Crystal record: TiMo3Al8 (Pm)

TiMo3Al8 was derived from WGe2 (Pnma) by replacing W by Ti, then replacing 75% of the Ti by Mo in an ordered pattern, then replacing Ge by Al.

Structure relaxed by r2SCAN in the program VASP. Relaxed separately: PBEsol (VASP) and the machine-learned potential PET-MAD-S 1.6.

Computing times, on virtual CPUs of a shared AMD EPYC server
Method | k-points | One run
r2SCAN (VASP) | 5×9×4 | not given
r2SCAN (GPAW) | 5×9×4 | 3.9 min on 8 CPUs
PBEsol (VASP) | 5×9×4 | not given
MS-B86bl (VASP) | 5×9×4 | not given
PET-MAD-S 1.6 | n/a | under 1 s on 1 CPU
One run is the wall time to compute the 12-atom cell from scratch, at fixed geometry with those k-points, plus any analysis of its bands, orbitals and charges, which differs between methods.

The cell's proportions changed by 39% as it relaxed. A machine-learned potential finds that this structure, once disturbed, distorts and gains at least 79 meV per atom. The density of states is a broadened average over interpolated bands, and can be 20% or more from the value at the Fermi level itself.

Monoclinic, Pm (No. 6), with a = 6.866 Å, b = 2.801 Å, c = 9.723 Å, β = 92.0°
Al 1b (0.497, 1/2, 0.669), 1a (0.402, 0, 0.408), 1a (0.013, 0, 0.181), 1b (0.093, 1/2, 0.920), 1b (0.715, 1/2, 0.028), 1a (0.423, 0, 0.913), 1a (0.783, 0, 0.532), 1b (0.071, 1/2, 0.428)
Ti 1b (0.701, 1/2, 0.299)
Mo 1a (0.157, 0, 0.668), 1a (0.795, 0, 0.801), 1b (0.351, 1/2, 0.152)

Formation energy (eV/atom): r2SCAN gives −0.119, PBEsol gives −0.091, PET-MAD-S 1.6 gives −0.120
Volume per atom (Å³): r2SCAN gives 15.58, PBEsol gives 15.52, PET-MAD-S 1.6 gives 15.74
Density of states within 0.4 eV of E_F (states/eV per atom): r2SCAN gives 0.51, PBEsol gives 0.57

It has no band gap in r2SCAN.

At 0 K, PET-MAD-S 1.6 finds almost no stiffness against one strain.